Relaxed structures: Cd2HgS3

One point defect at a time was put into strained Cd2HgS3: Hg-on-Cd antisite (site 2 of 2); S vacancy (next to 4 Cd). The perfect cell has 24 atoms. Its lattice was held, and the atoms relaxed.

Cd2HgS3 (P3m1), under -1% of biaxial strain in the (0001) plane ({111} on the underlying cubic axes), relaxed in PBE (VASP):
{"group": "P3m1", "cell": {"a": 4.171, "c": 10.389}, "sites": [["Cd", "1a", 0, 0, 0.667], ["Cd", "1b", "1/3", "2/3", 0.9985], ["Hg", "1c", "2/3", "1/3", 0.3309], ["S", "1a", 0, 0, 0.4201], ["S", "1b", "1/3", "2/3", 0.7513], ["S", "1c", "2/3", "1/3", 0.0822]]}

A neutral Hg-on-Cd antisite (site 2 of 2) in Cd2HgS3 (P3m1), under -1% of biaxial strain in the (0001) plane ({111} on the underlying cubic axes), 24-atom cell, relaxed in PBE (VASP):
{"group": "P3m1", "cell": {"a": 8.342, "c": 10.389}, "sites": [["Cd", "1c", "2/3", "1/3", 0.0019], ["Cd", "3d", 0.1668, 0.3337, 0.0008], ["Cd", "3d", 0.5003, 0.0006, 0.3334], ["Hg", "1a", 0, 0, 0.333], ["Hg", "1b", "1/3", "2/3", 0.6682], ["Hg", "3d", 0.3339, 0.1669, 0.6697], ["S", "1a", 0, 0, 0.5818], ["S", "1b", "1/3", "2/3", 0.9168], ["S", "1c", "2/3", "1/3", 0.249], ["S", "3d", 0.1681, 0.3362, 0.2478], ["S", "3d", 0.3335, 0.1668, 0.9182], ["S", "3d", 0.5002, 0.0003, 0.58]]}

A neutral S vacancy (next to 4 Cd) in Cd2HgS3 (P3m1), under -1% of biaxial strain in the (0001) plane ({111} on the underlying cubic axes), 24-atom cell, relaxed in PBE (VASP):
{"group": "P3m1", "cell": {"a": 8.342, "c": 10.389}, "sites": [["Cd", "1a", 0, 0, 0.0685], ["Cd", "1b", "1/3", "2/3", 0.3395], ["Cd", "3d", 0.0011, 0.5006, 0.9934], ["Cd", "3d", 0.3172, 0.1586, 0.3202], ["Hg", "1c", "2/3", "1/3", 0.6497], ["Hg", "3d", 0.1641, 0.3282, 0.6786], ["S", "1b", "1/3", "2/3", 0.5885], ["S", "1c", "2/3", "1/3", 0.9048], ["S", "3d", 0.0019, 0.501, 0.2448], ["S", "3d", 0.1583, 0.3165, 0.927], ["S", "3d", 0.325, 0.1625, 0.5694]]}
